Crystal record: Nb3V3S8 (Pm)

The starting structure is that of Nb3S4 (P6_3/m), with half of the Nb replaced by V in one ordered arrangement.

GPAW relaxed the cell in PBEsol, with GPAW's PBE PAW data sets, plane waves to 500 eV, Gaussian smearing of 0.1 eV. A copy was also relaxed with the machine-learned potential MACE-MPA-0.

Computing times, on virtual CPUs of a shared server
Method | k-points | One run
PBEsol (GPAW) | 4×10×4 | 3.9 min on 8 CPUs
MACE-MPA-0 | n/a | under 1 s on 1 CPU
One run is the wall time to compute the 14-atom cell from scratch, at fixed geometry with those k-points, plus any analysis of its bands, orbitals and charges, which differs between methods.

The density of states is a broadened average over interpolated bands, and can be 20% or more from the value at the Fermi level itself. The formation energy's elemental references include the S8 molecule.

data_Nb3V3S8
_symmetry_space_group_name_H-M 'Pm'
_symmetry_Int_Tables_number 6
_cell_length_a 9.26
_cell_length_b 3.275
_cell_length_c 9.279
_cell_angle_alpha 90
_cell_angle_beta 119.85
_cell_angle_gamma 90
loop_
_atom_site_label
_atom_site_fract_x
_atom_site_fract_y
_atom_site_fract_z
S1 0.3369 0 0.05
S2 0.0505 0.5 0.7072
S3 0.2963 0.5 0.34
S4 0.7153 0 0.6466
S5 0.9403 0 0.2883
S6 0.6489 0.5 0.9417
S7 0.6687 0.5 0.3423
S8 0.336 0 0.677
V1 0.4911 0 0.3714
V2 0.369 0.5 0.8856
V3 0.8854 0 0.5126
Nb1 0.1194 0.5 0.4878
Nb2 0.6261 0 0.1195
Nb3 0.5162 0.5 0.63

At 0 K, MACE-MPA-0 finds no imaginary vibration in a supercell of 56 atoms.

Method | Formation energy (eV/atom) | Volume per atom (Å³) | Bulk modulus (GPa) | Density of states within 0.4 eV of E_F (states/eV per atom)
PBEsol | −1.186 | 17.43 | n/a | 0.49
MACE-MPA-0 | −1.018 | 18.27 | 71 | n/a

It has no band gap in PBEsol, and the states at the Fermi level are mainly V d and Nb d.